Crystal record: Y3Fe4Zn4 (I-43m)

The starting structure is that of Eu3Ni4Ga4 (I-43m), with Ni replaced by Fe, Eu replaced by Y, and Ga replaced by Zn.

Method
VASP relaxed the atoms and the lattice in PBE, with PBE PAW potentials (Fe_pv, Zn, Y_sv), a 520 eV cutoff, Gaussian smearing of 0.1 eV and 5×5×5 k-points along the computed cell's own vectors. The spins are collinear and spin–orbit coupling is left out, so no moment has an orbital part. An atom's moment is the part within a sphere round it, so the atoms' moments needn't add up to the cell's. In a test, such moments on V to Ni lay typically 0.2 to 0.4 μB from measured ordered moments. In a test, a search of spin orders like the one below ended with antiparallel spins for three in four known antiferromagnets, and with parallel ones for seven in eight ferromagnets.

Computing times, on virtual CPUs of a shared server
Method | k-points | Work | Runs | Total CPU time
PBE (VASP) | 5×5×5 | 1 cell of 11 atoms, relaxed | 5 | 4.6 h
A total includes any relaxation, mostly from another method's geometry, and further runs for band edges, spin states, other properties or references, whose cells and meshes can differ.

The PBE formation energy is against the pure elements, each relaxed by the same method, and has no fitted corrections. In a test on known compounds, such values lay typically 0.05 eV per atom from measured enthalpies, and over 0.18 in one case of ten. It doesn't show whether the crystal is stable against other compounds.

Results
Property | Method and value
Net spin moment of the 11-atom cell | PBE gives 6.62 μB
Formation energy | PBE gives −0.085 eV/atom
Volume | PBE gives 18.59 Å³ per atom

In PBE the state given has parallel spins, and no gap or one of under 0.1 eV. Its spins started with sizes of 3 μB on Fe. The crystal was first relaxed from a start with parallel spins, and two other patterns of signs were then tried at that geometry. The first state is the one given. The nearest other had antiparallel spins that cancel, and lay within 1 meV per atom of Fe of it, above or below. So small a difference leaves the true order open. The relaxation kept the symmetry of the atoms and their starting spins. Any distortions of under 0.02 Å were then averaged out.

Structure
The crystal is cubic, I-43m (No. 217), with a = 7.423 Å. These and the sites are of the conventional cell, and the computed one has 11 atoms.

Element | Site | Position | Spin moment in PBE (μB)
Fe | 8c | 0.1107, 0.1107, 0.8893 | 1.93
Zn | 8c | 0.2043, 0.2043, 0.2043 | −0.04
Y | 6b | 0, 0, 1/2 | −0.20